Relaxed structures: AgCrTiS4

One point defect at a time was put into AgCrTiS4: Ag-on-Cr antisite; Ag vacancy. The perfect cell has 28 atoms. Its lattice was held, and the atoms relaxed.

AgCrTiS4 (I212121), spin-polarized, relaxed in PBEsol:
{"group": "I2_12_12_1", "cell": {"a": 7.126, "b": 7.224, "c": 10.011}, "sites": [["Ag", "4c", 0, 0.25, 0.628], ["Cr", "4a", 0.0055, 0, 0.25], ["S", "8d", 0.008, 0.4784, 0.0118], ["S", "8d", 0.2184, 0.2542, 0.2392], ["Ti", "4b", 0.25, 0.2239, 0]]}

A neutral Ag-on-Cr antisite in AgCrTiS4 (I212121), 28-atom cell, spin-polarized, relaxed in PBEsol:
28
Lattice="-7.1255 0 0 0 -7.2243 0 0 0 10.011" pbc="T T T"
S -0.082 -3.387 0.128
Ti -5.505 -1.78 0.116
S -0.021 -0.049 0.159
Ag -3.463 -5.291 1.251
S -1.505 -1.822 2.388
S -5.521 -5.43 2.521
Cr -7.07 -3.612 2.503
S -5.521 -1.794 2.484
Cr -7.104 0 2.503
S -1.505 -5.402 2.618
Ag -3.463 -1.934 3.755
S -0.021 -7.176 4.846
Ti -5.505 -5.445 4.89
S -0.082 -3.837 4.877
S -3.638 -7.189 5.125
Ti -1.9 -5.642 5.053
S -3.602 -3.927 5.051
Ag -7.008 -1.909 6.275
S -5.162 -5.626 7.281
S -1.863 -5.552 7.37
Ag -3.568 -3.612 7.508
Cr -3.478 0 7.508
S -1.863 -1.672 7.646
S -5.162 -1.599 7.735
Ag -7.008 -5.315 8.741
S -3.638 -0.036 9.892
S -3.602 -3.298 9.965
Ti -1.9 -1.582 9.963

A neutral Ag-on-Cr antisite in AgCrTiS4 (I212121), 28-atom cell, spin-polarized, relaxed in r2SCAN:
28
Lattice="-7.2298 0 0 0 -7.3195 0 0 0 10.1956" pbc="T T T"
Ti -5.497 -1.816 0.011
S -0.029 -3.426 0.12
S -7.224 -0.097 0.162
Ag -3.586 -5.391 1.291
S -5.624 -1.824 2.449
S -1.57 -1.838 2.431
Cr -7.209 -3.66 2.549
Cr -7.224 0 2.549
S -5.624 -5.496 2.648
S -1.57 -5.481 2.667
Ag -3.586 -1.928 3.807
S -7.224 -7.222 4.935
S -0.029 -3.893 4.977
Ti -1.857 -5.665 5.112
Ti -5.497 -5.503 5.087
S -3.641 -7.232 5.204
S -3.614 -3.945 5.153
Ag -7.191 -1.908 6.371
S -5.282 -5.669 7.449
S -1.908 -5.637 7.466
Ag -3.615 -3.66 7.647
Cr -3.58 0 7.647
S -5.282 -1.65 7.844
S -1.908 -1.683 7.828
Ag -7.191 -5.412 8.923
S -3.614 -3.374 10.14
S -3.641 -0.087 10.089
Ti -1.857 -1.655 10.181

A neutral Ag vacancy in AgCrTiS4 (I212121), 28-atom cell, spin-polarized, relaxed in PBEsol:
27
Lattice="-7.1255 0 0 0 -7.2243 0 0 0 10.011" pbc="T T T"
Ti -5.246 -1.946 0
Ti -1.88 -1.666 0
S -0.019 -3.435 0.134
S -7.107 -0.177 0.134
S -5.591 -1.79 2.435
S -1.535 -1.822 2.435
Cr -0.02 -7.197 2.506
S -5.488 -5.43 2.466
S -1.637 -5.407 2.466
Cr -7.105 -3.64 2.506
Ag -3.563 -1.806 3.779
Ti -5.351 -5.406 4.773
Ti -1.774 -5.431 4.773
S -0.001 -7.059 4.883
S 0.001 -3.778 4.883
S -3.559 -7.054 5.189
S -3.566 -3.782 5.189
Ag 0 -1.806 6.287
S -5.107 -5.425 7.387
S -2.018 -5.411 7.387
Cr -3.552 -7.196 7.611
Cr -3.573 -3.64 7.611
S -5.128 -1.799 7.637
S -1.998 -1.813 7.637
Ag 0 -5.418 8.738
S -3.51 -3.516 10.007
S -3.616 -0.097 10.007
